Relaxed structures: O

Biaxial strain was applied to pure O in the (100) plane. Positive strain is tensile. The atoms and the rest of the lattice relaxed, so that the only stress is the imposed one.

O (C2/m), spin-polarized, relaxed in rVV10 (our DFT code):
{"group": "C2/m", "cell": {"a": 5.802, "b": 3.35, "c": 4.239, "beta": 122.9}, "sites": [["O", "4i", 0.0174, 0, 0.1564]]}

O (C2/m), spin-polarized, relaxed in LDA (CP2K):
{"group": "C2/m", "cell": {"a": 5.486, "b": 3.22, "c": 4.084, "beta": 123.19}, "sites": [["O", "4i", 0.0181, 0, 0.161]]}

O (C2/m), -1.5% biaxial strain in the (100) plane, spin-polarized, relaxed in rVV10 (our DFT code):
{"group": "C2/m", "cell": {"a": 5.843, "b": 3.301, "c": 4.176, "beta": 122.09}, "sites": [["O", "4i", 0.0166, 0, 0.158]]}

O (C2/m), -1.5% biaxial strain in the (100) plane, spin-polarized, relaxed in LDA (CP2K):
{"group": "C2/m", "cell": {"a": 5.528, "b": 3.171, "c": 4.023, "beta": 122.38}, "sites": [["O", "4i", 0.0171, 0, 0.1627]]}

O (C2/m), -3% biaxial strain in the (100) plane, spin-polarized, relaxed in rVV10 (our DFT code):
{"group": "C2/m", "cell": {"a": 5.869, "b": 3.251, "c": 4.112, "beta": 121.29}, "sites": [["O", "4i", 0.0161, 0, 0.1599]]}

O (C2/m), -3% biaxial strain in the (100) plane, spin-polarized, relaxed in LDA (CP2K):
{"group": "C2/m", "cell": {"a": 5.596, "b": 3.123, "c": 3.962, "beta": 121.95}, "sites": [["O", "4i", 0.0149, 0, 0.1638]]}

O (C2/m), -4.5% biaxial strain in the (100) plane, spin-polarized, relaxed in rVV10 (our DFT code):
{"group": "C2/m", "cell": {"a": 5.903, "b": 3.201, "c": 4.049, "beta": 120.57}, "sites": [["O", "4i", 0.0157, 0, 0.162]]}

O (C2/m), -4.5% biaxial strain in the (100) plane, spin-polarized, relaxed in LDA (CP2K):
{"group": "C2/m", "cell": {"a": 5.634, "b": 3.075, "c": 3.901, "beta": 121.23}, "sites": [["O", "4i", 0.0145, 0, 0.1659]]}

O (C2/m), -4.5% biaxial strain in the (100) plane, other dimensions held, spin-polarized, relaxed in rVV10 (our DFT code):
{"group": "C2/m", "cell": {"a": 5.721, "b": 3.201, "c": 4.049, "beta": 121.7}, "sites": [["O", "4i", 0.1041, 0, 0.1629]]}

O (C2/m), -4.5% biaxial strain in the (100) plane, other dimensions held, spin-polarized, relaxed in LDA (CP2K):
{"group": "C2/m", "cell": {"a": 5.414, "b": 3.075, "c": 3.901, "beta": 121.99}, "sites": [["O", "4i", 0.1121, 0, 0.1657]]}
